Crystal record: MoAlN (P4/nmm)

MoAlN was modelled from TaAlN (P4/nmm; itself made from TaMoN by substitution) by replacing Ta by Nb, then replacing Nb by Mo.

How was it computed?
We optimised the atoms and lattice with plane-wave PBE in Quantum ESPRESSO, keeping the symmetry. For comparison we relaxed it with the machine-learned potential PET-MAD-S 1.6.

Computing times, on virtual CPUs of a shared server
Method | k-points | One run
PBE (Quantum ESPRESSO) | 14×14×5 | 97 s on 2 CPUs
r2SCAN (VASP) | 14×14×5 | not given
PET-MAD-S 1.6 | n/a | under 1 s on 1 CPU
One run is the wall time to compute the 6-atom cell from scratch, at fixed geometry with those k-points, plus any analysis of its bands, orbitals and charges, which differs between methods.

A machine-learned potential finds that this structure, once disturbed, distorts and gains at least 30 meV per atom. The density of states is a broadened average over interpolated bands, and can be 20% or more from the value at the Fermi level itself.

Where are the atoms?
The crystal is tetragonal (P4/nmm). Its primitive cell in JSON:
{"lattice_angstrom": [[2.8308, 0.0, 0.0], [0.0, 2.8308, 0.0], [0.0, 0.0, 9.2864]], "species": ["N", "N", "Al", "Al", "Mo", "Mo"], "fractional": [[0.0, 0.5, 0.4104], [0.5, 0.0, 0.5896], [0.5, 0.0, 0.8846], [0.0, 0.5, 0.1154], [0.0, 0.5, 0.6598], [0.5, 0.0, 0.3402]]}

What does the calculation predict?
Formation energy (eV/atom): PBE gives −0.141, PET-MAD-S 1.6 gives −0.257
Volume per atom (Å³): PBE gives 12.40, PET-MAD-S 1.6 gives 12.36
Density of states at E_F (states/eV per atom): PBE gives 0.44

It has no band gap in PBE, and the states at the Fermi level are mainly Mo d.

What is known of its stability?
At 0 K, PET-MAD-S 1.6 finds it unstable against strain.